Relaxed structures: HfZr3C4

One point defect at a time was put into HfZr3C4: C vacancy (next to 6 Zr); Zr vacancy (site 2 of 2). The perfect cell has 32 atoms. Its lattice was held, and the atoms relaxed.

A neutral C vacancy (next to 6 Zr) in HfZr3C4 (P4/mmm), 32-atom cell, relaxed in PBEsol (VASP):
{"group": "I4/mmm", "cell": {"a": 6.583, "c": 18.622}, "sites": [["C", "2a", 0, 0, 0], ["C", "4c", 0, 0.5, 0], ["C", "4d", 0, 0.5, 0.25], ["C", "4e", 0, 0, 0.2511], ["C", "16m", 0.2492, 0.2492, 0.3746], ["Hf", "8f", 0.25, 0.25, 0.25], ["Zr", "4e", 0, 0, 0.1271], ["Zr", "4e", 0, 0, 0.3703], ["Zr", "8g", 0, 0.5, 0.1253], ["Zr", "8h", 0.2432, 0.2432, 0]]}

A neutral Zr vacancy (site 2 of 2) in HfZr3C4 (P4/mmm), 32-atom cell, relaxed in PBEsol (VASP):
{"group": "I4mm", "cell": {"a": 6.583, "c": 18.622}, "sites": [["C", "2a", 0, 0, 0.0004], ["C", "2a", 0, 0, 0.2449], ["C", "2a", 0, 0, 0.5036], ["C", "2a", 0, 0, 0.7493], ["C", "4b", 0, 0.5, 0.2511], ["C", "4b", 0, 0.5, 0.4994], ["C", "8c", 0.2401, 0.2401, 0.8761], ["C", "8c", 0.2498, 0.2498, 0.6239], ["Hf", "8c", 0.2468, 0.2468, 0.499], ["Zr", "2a", 0, 0, 0.1227], ["Zr", "2a", 0, 0, 0.6262], ["Zr", "2a", 0, 0, 0.8757], ["Zr", "4b", 0, 0.5, 0.1245], ["Zr", "4b", 0, 0.5, 0.3757], ["Zr", "8c", 0.247, 0.247, 0.2511]]}
